Relaxed structures from a DFT study of β-Ga2O3 (C2/m) with Cl on 1.11% of the O sites (6.3×10²⁰ cm⁻³); periodic array of neutral dopants, site beside 3 Ga (1 of them tetrahedral), at the undoped r2SCAN lattice

They can include metastable forms, forms that only their symmetry keeps from distorting, and reference structures, such as a clean host or a free molecule. Many lattices were held, and may come from another functional.

A doped cell (1 Cl, 60 Ga and 89 O atoms), relaxed in r2SCAN on the undoped crystal's lattice:
150
Lattice="7.5168 7.5993 -5.6385 7.5168 -7.5993 -5.6385 -10.8679 0 -5.6456" pbc="T T T"
Ga 4.862 -0.001 -15.247
O 1.588 0 -14.716
O 5.351 0 -13.481
Ga 2.073 -3.042 -12.941
Ga 2.073 0.002 -12.941
Ga 2.08 3.056 -12.921
O 3.075 -1.52 -12.668
O 9.212 0.003 -12.672
O 3.072 1.526 -12.656
Ga -1.14 -3.037 -12.325
Ga 4.982 -1.52 -12.327
Ga -1.14 -0.003 -12.325
Ga 4.977 1.518 -12.322
Ga -1.149 3.034 -12.328
Ga 11.048 0.145 -12.157
O 0.747 -3.04 -11.63
O 6.876 -1.52 -11.634
O 0.747 0 -11.63
O 12.984 0.023 -11.611
O 6.869 1.522 -11.631
O 0.728 3.037 -11.632
O 10.922 -1.52 -10.955
O -1.315 -4.555 -10.932
O 4.813 -3.04 -10.932
O -1.309 -1.52 -10.948
O 4.813 0 -10.932
O -1.315 1.515 -10.932
O 10.931 1.57 -10.865
O 4.811 3.057 -10.925
O -1.336 4.564 -10.933
Ga 0.576 -4.554 -10.236
Ga 6.695 -3.041 -10.234
Ga 0.576 -1.52 -10.235
Ga 12.836 -1.52 -10.218
Ga 6.695 0.001 -10.234
Ga 0.576 1.515 -10.236
Ga 12.847 1.54 -10.193
Ga 6.702 3.04 -10.244
Ga 0.511 4.538 -10.232
O -3.642 -6.077 -9.898
O 2.485 -4.564 -9.891
O -3.65 -3.041 -9.906
O 8.615 -3.042 -9.92
O 2.483 -1.52 -9.909
O -3.65 0.001 -9.906
O 8.615 0.003 -9.92
O 2.485 1.524 -9.891
O -3.642 3.037 -9.898
O 8.607 3.048 -9.903
O 2.42 4.506 -9.927
O -3.653 6.079 -9.901
Ga -2.647 -1.52 -9.657
Ga 3.498 -6.074 -9.595
Ga -2.641 -4.557 -9.627
Ga 3.481 -3.038 -9.623
Ga 9.598 -1.52 -9.603
Ga 3.481 -0.002 -9.623
Ga -2.641 1.518 -9.627
Ga 9.576 1.532 -9.575
Ga 3.498 3.034 -9.595
Ga -2.655 4.561 -9.608
O 0.181 -6.067 -9.072
O 6.337 -4.561 -9.077
O -5.907 -4.54 -9.06
O 0.211 -3.039 -9.081
O -5.949 -1.52 -9.114
O 6.345 -1.52 -9.083
O 0.211 0 -9.081
O -5.907 1.5 -9.06
O 6.337 1.521 -9.077
O 0.181 3.027 -9.072
O -5.929 4.559 -9.078
O 6.391 4.553 -9.088
O 0.207 6.079 -9.08
Cl 4.23 6.079 -8.074
O -2.17 -4.569 -7.852
O 3.975 -3.029 -7.854
O -2.137 -1.52 -7.9
O 3.975 -0.011 -7.854
O -2.17 1.529 -7.852
O 3.944 -6.063 -7.809
O 10.093 -4.558 -7.828
O 10.096 -1.52 -7.845
O 10.093 1.518 -7.828
O 3.944 3.024 -7.809
O -2.165 4.559 -7.842
O 10.082 4.561 -7.837
Ga -5.488 -1.52 -7.361
Ga 0.675 -6.07 -7.307
Ga 6.808 -4.553 -7.301
Ga 0.698 -3.036 -7.314
Ga 6.816 -1.52 -7.31
Ga 0.698 -0.003 -7.314
Ga -5.436 1.503 -7.283
Ga 6.808 1.513 -7.301
Ga 0.675 3.03 -7.307
Ga 6.814 4.544 -7.295
Ga 0.681 6.079 -7.307
O 7.812 -6.069 -7.008
O 1.69 -4.56 -7.017
O -4.443 -3.007 -6.997
O 7.819 -3.038 -7.024
O 1.7 -1.52 -7.029
O -4.443 -0.033 -6.997
O 7.819 -0.001 -7.024
O 1.69 1.52 -7.017
O -4.445 3.034 -7.017
O 7.812 3.029 -7.008
O 1.695 4.557 -7.034
O 7.79 6.079 -7.003
Ga 3.596 -4.515 -6.688
Ga -2.497 -3.039 -6.747
Ga -8.682 -1.52 -6.696
Ga 3.603 -1.52 -6.692
Ga -2.497 -0.001 -6.747
Ga -8.666 1.525 -6.689
Ga 3.596 1.476 -6.688
Ga -2.539 3.041 -6.683
Ga 3.531 4.414 -6.518
O 5.481 -4.559 -5.983
O -0.634 -3.037 -6.007
O -6.769 -1.52 -5.991
O 5.489 -1.52 -5.997
O -0.634 -0.003 -6.007
O -6.788 1.523 -5.993
O 5.481 1.52 -5.983
O -0.648 3.038 -5.992
O 5.467 4.537 -5.972
O -2.672 -1.52 -5.398
O 3.427 -3.038 -5.296
O -8.853 -0.005 -5.295
O 3.427 -0.001 -5.296
O -2.706 1.502 -5.286
O 3.415 2.989 -5.227
Ga 5.316 -3.042 -4.606
Ga -0.781 -1.52 -4.607
Ga -7.006 0.021 -4.594
Ga 5.316 0.003 -4.606
Ga -0.814 1.52 -4.605
Ga 5.33 3.019 -4.555
Ga -4.253 -1.52 -4.507
O 1.116 -1.52 -4.275
O -5.097 0.054 -4.289
O 1.09 1.512 -4.264
Ga 2.101 -3.041 -3.976
Ga 2.101 0.001 -3.976
Ga 2.059 3.028 -3.937
O -1.126 0.006 -3.45
O 2.565 -0.001 -2.198
Ga -0.703 0.016 -1.657
